Crystal record: ScAs3Te6 (R3m)

This crystal was built from ScSb3Se6 (R3m; itself made from BiSb3Te6 by substitution) by replacing Sb by As, then replacing Se by Te.

How was it computed?
Our DFT code relaxed the cell in r2SCAN+D3(BJ), with our DFT code's soft PAW datasets, plane waves to 500 eV, Gaussian smearing of 0.02 eV. A copy was also relaxed with the hybrid HSE06+D3(BJ) (our DFT code).

Computing times, on virtual CPUs of a shared AMD EPYC server
Method | k-points | One run
r2SCAN+D3(BJ) (our DFT code) | 6×6×6 | 2.1 min on 1 CPU
r2SCAN+D3(BJ) (VASP) | 6×6×6 | not given
SCAN (VASP) | 6×6×6 | not given
TASK (VASP) | 6×6×6 | not given
DD-r2SCANH (VASP) | 4×4×4 | not given
HSE06+D3(BJ) (our DFT code) | 4×4×4 | 80 s on 4 CPUs
One run is the wall time to compute the 10-atom cell from scratch, at fixed geometry with those k-points, plus any analysis of its bands, orbitals and charges, which differs between methods. One run of DD-r2SCANH (VASP) leaves out the run for its permittivity. Semilocal runs correct the energies, forces and stresses of HSE06+D3(BJ) (our DFT code) for a coarse k-mesh, and a single run's time leaves them out.

Spin-orbit coupling is left out of the properties listed below, though the crystal holds Te. HSE06+D3(BJ) (our DFT code): In tests on layered crystals, this functional made a layer's own lattice about 1% too small, and put the layers about 3% too close. The HSE06+D3(BJ) k-mesh is coarse, which can put its gap about 0.05 eV off.

Where are the atoms?
The crystal is trigonal (R3m). Its primitive cell in JSON:
{"lattice_angstrom": [[2.0291, 3.5144, 0.0], [-2.0291, 3.5144, 0.0], [0.0, -2.343, 19.8928]], "species": ["Sc", "Te", "Te", "Te", "Te", "Te", "Te", "As", "As", "As"], "fractional": [[0.8021, 0.8021, 0.4063], [0.3902, 0.3902, 0.1707], [0.8915, 0.8915, 0.6745], [0.1088, 0.1088, 0.3264], [0.609, 0.609, 0.827], [0.9992, 0.9992, 0.9975], [0.4999, 0.4999, 0.4997], [0.3026, 0.3026, 0.9078], [0.6974, 0.6974, 0.0922], [0.1994, 0.1994, 0.5981]]}

What does the calculation predict?
Property | Method and value
Band gap (eV) | r2SCAN+D3(BJ) gives 0.62, HSE06+D3(BJ) gives 0.66
Formation energy (eV/atom) | r2SCAN+D3(BJ) gives −0.341, HSE06+D3(BJ) gives −0.355
Volume per atom (Å³) | r2SCAN+D3(BJ) gives 28.37, HSE06+D3(BJ) gives 26.33
Bulk modulus (GPa) | HSE06+D3(BJ) gives 51

In r2SCAN+D3(BJ) the gap is indirect; the valence edge is mainly Te p; the conduction edge is mainly As p and Te p.

What is known of its stability?
At 0 K, r2SCAN+D3(BJ) finds no imaginary vibration at the zone centre.